Relaxed structures: In2GeSiO7

A uniaxial stress strained In2GeSiO7 along [100]. Positive strain is tensile. Indices refer to the conventional cell of the ordered crystal (Cm). The atoms and the rest of the lattice relaxed, so that the only stress is the imposed one.

In2GeSiO7 (Cm), -1% uniaxial strain along [100], relaxed in PBEsol (VASP):
{"group": "Cm", "cell": {"a": 6.534, "b": 8.802, "c": 4.859, "beta": 101.77}, "sites": [["Ge", "2a", 0.2411, 0, 0.4044], ["In", "4b", 0.0037, 0.3072, 0.9995], ["O", "2a", 0.082, 0.5, 0.3068], ["O", "2a", 0.3831, 0, 0.7521], ["O", "2a", 0.4819, 0.5, 0.4534], ["O", "4b", 0.2458, 0.1715, 0.2179], ["O", "4b", 0.2685, 0.3464, 0.7808], ["Si", "2a", 0.2758, 0.5, 0.587]]}

In2GeSiO7 (Cm), -2% uniaxial strain along [100], relaxed in PBEsol (VASP):
{"group": "Cm", "cell": {"a": 6.468, "b": 8.834, "c": 4.871, "beta": 101.57}, "sites": [["Ge", "2a", 0.2453, 0, 0.4032], ["In", "4b", 0.004, 0.3075, 0.999], ["O", "2a", 0.0781, 0.5, 0.3107], ["O", "2a", 0.3798, 0, 0.7547], ["O", "2a", 0.4807, 0.5, 0.446], ["O", "4b", 0.2464, 0.1725, 0.2194], ["O", "4b", 0.2695, 0.3471, 0.7808], ["Si", "2a", 0.2765, 0.5, 0.5871]]}

In2GeSiO7 (Cm), -3% uniaxial strain along [100], relaxed in PBEsol (VASP):
{"group": "Cm", "cell": {"a": 6.402, "b": 8.869, "c": 4.883, "beta": 101.42}, "sites": [["Ge", "2a", 0.249, 0, 0.402], ["In", "4b", 0.0041, 0.3079, 0.9984], ["O", "2a", 0.0748, 0.5, 0.314], ["O", "2a", 0.3773, 0, 0.7565], ["O", "2a", 0.4797, 0.5, 0.4404], ["O", "4b", 0.2466, 0.1733, 0.2205], ["O", "4b", 0.2705, 0.3478, 0.7808], ["Si", "2a", 0.2771, 0.5, 0.5876]]}

In2GeSiO7 (Cm), -3% uniaxial strain along [100], other dimensions held, relaxed in PBEsol (VASP):
{"group": "Cm", "cell": {"a": 6.402, "b": 8.77, "c": 4.842, "beta": 101.65}, "sites": [["Ge", "2a", 0.2489, 0, 0.4026], ["In", "4b", 0.0047, 0.3068, 0.9989], ["O", "2a", 0.0734, 0.5, 0.313], ["O", "2a", 0.3738, 0, 0.7602], ["O", "2a", 0.4779, 0.5, 0.4325], ["O", "4b", 0.2493, 0.1759, 0.2257], ["O", "4b", 0.2702, 0.347, 0.7791], ["Si", "2a", 0.2778, 0.5, 0.5844]]}
